Crystal record: TiVMo (Imma)

TiVMo was built from TiTaMo (Imma; itself made from TaV2 by substitution) by replacing Ta by V.

VASP relaxed the cell in PBEsol, with PBE PAW potentials (Ti_sv, V_sv, Mo_sv), a 500 eV cutoff, Gaussian smearing of 0.1 eV. That geometry also served for r2SCAN (Quantum ESPRESSO). A copy was also relaxed with the machine-learned potential PET-OMAD-S.

Computing times, on virtual CPUs of a shared server
Method | k-points | One run
PBEsol (VASP) | 11×11×11 | not given
r2SCAN (Quantum ESPRESSO) | 11×11×11 | 10 min on 16 CPUs
PET-OMAD-S | n/a | under 1 s on 1 CPU
One run is the wall time to compute the 6-atom cell from scratch, at fixed geometry with those k-points, plus any analysis of its bands, orbitals and charges, which differs between methods.

The density of states is a broadened average over interpolated bands, and can be 20% or more from the value at the Fermi level itself.

data_TiVMo
_symmetry_space_group_name_H-M 'Imma'
_symmetry_Int_Tables_number 74
_cell_length_a 4.981
_cell_length_b 5.224
_cell_length_c 7.139
_cell_angle_alpha 90
_cell_angle_beta 90
_cell_angle_gamma 90
loop_
_atom_site_label
_atom_site_fract_x
_atom_site_fract_y
_atom_site_fract_z
Ti1 0 0 0.5
Mo1 0.25 0.25 0.75
V1 0 0.25 0.1256

Property | PBEsol | PET-OMAD-S | r2SCAN
Formation energy (eV/atom) | 0.244 | 0.260 | n/a
Volume per atom (Å³) | 15.48 | 15.46 | n/a
Bulk modulus (GPa) | n/a | 164 | n/a
Density of states within 0.4 eV of E_F (states/eV per atom) | 0.99 | n/a | 0.87

It has no band gap in PBEsol, and the states at the Fermi level are mainly V d and Ti d.

At 0 K, PET-OMAD-S finds no imaginary vibration in a supercell of 48 atoms. In PBEsol it is unstable against its elements.